Trigonal Ta5Nb from first principles

Ta5Nb was built from Nb (Im-3m) by relaxing it anew from a structure of space group Fd-3m, then replacing 83.3% of the Nb by Ta in an ordered pattern.

Our DFT code relaxed the cell in r2SCAN, with our DFT code's soft PAW datasets, plane waves to 500 eV, Gaussian smearing of 0.1 eV. A copy was also relaxed with the hybrid HSE06 (our DFT code), the machine-learned potential MACE-MPA-0 and the hybrid HISS (our DFT code).

Computing times, on virtual CPUs of a shared AMD EPYC server
Method | k-points | One run
r2SCAN (our DFT code) | 9×9×9 | 51 s on 1 CPU
r2SCAN (GPAW) | 9×9×9 | not given
OFR2 (VASP) | 9×9×9 | not given
r2SCAN+SOC (our DFT code) | 9×9×9 | 1.8 min on 2 CPUs
HSE06 (our DFT code) | 7×7×7 | 55 s on 4 CPUs
HISS (our DFT code) | 7×7×7 | 54 s on 4 CPUs
MACE-MPA-0 | n/a | under 1 s on 1 CPU
One run is the wall time to compute the 6-atom cell from scratch, at fixed geometry with those k-points, plus any analysis of its bands, orbitals and charges, which differs between methods.

HSE06 tends to make a metal's bands too wide and its moments too large, so a GGA is often nearer to measurement. HISS tends to make a metal's bands too wide and its moments too large, so a GGA is often nearer to measurement. HISS is a doubly range-separated hybrid on PBE, with exact exchange only at middle range. The density of states is a broadened average over interpolated bands, and can be 20% or more from the value at the Fermi level itself.

data_Ta5Nb
_symmetry_space_group_name_H-M 'R-3m'
_symmetry_Int_Tables_number 166
_cell_length_a 5.448
_cell_length_b 5.448
_cell_length_c 12.992
_cell_angle_alpha 90
_cell_angle_beta 90
_cell_angle_gamma 120
loop_
_atom_site_label
_atom_site_fract_x
_atom_site_fract_y
_atom_site_fract_z
Ta1 0 0 0.1246
Ta2 0 0.5 0
Nb1 0 0 0.5

At 0 K, HSE06 finds no imaginary vibration at the zone centre, though HISS finds it unstable, with imaginary vibration at the zone centre (down to 46i cm⁻¹). In r2SCAN it is unstable against its elements.

Property | r2SCAN | HSE06 | MACE-MPA-0 | HISS
Formation energy (eV/atom) | 0.107 | 0.063 | 0.154 | n/a
Volume per atom (Å³) | 18.55 | 18.52 | 18.78 | 18.44
Bulk modulus (GPa) | n/a | 205 | 220 | 211
Density of states within 0.4 eV of E_F (states/eV per atom) | 0.96 | 0.80 | n/a | 0.77
Shear modulus (GPa) | n/a | 63 | 66 | 70
Debye temperature from elasticity (K) | n/a | 259 | 268 | 274

It has no band gap in r2SCAN, and the states at the Fermi level are mainly Ta d. It has none in HSE06 or HISS either.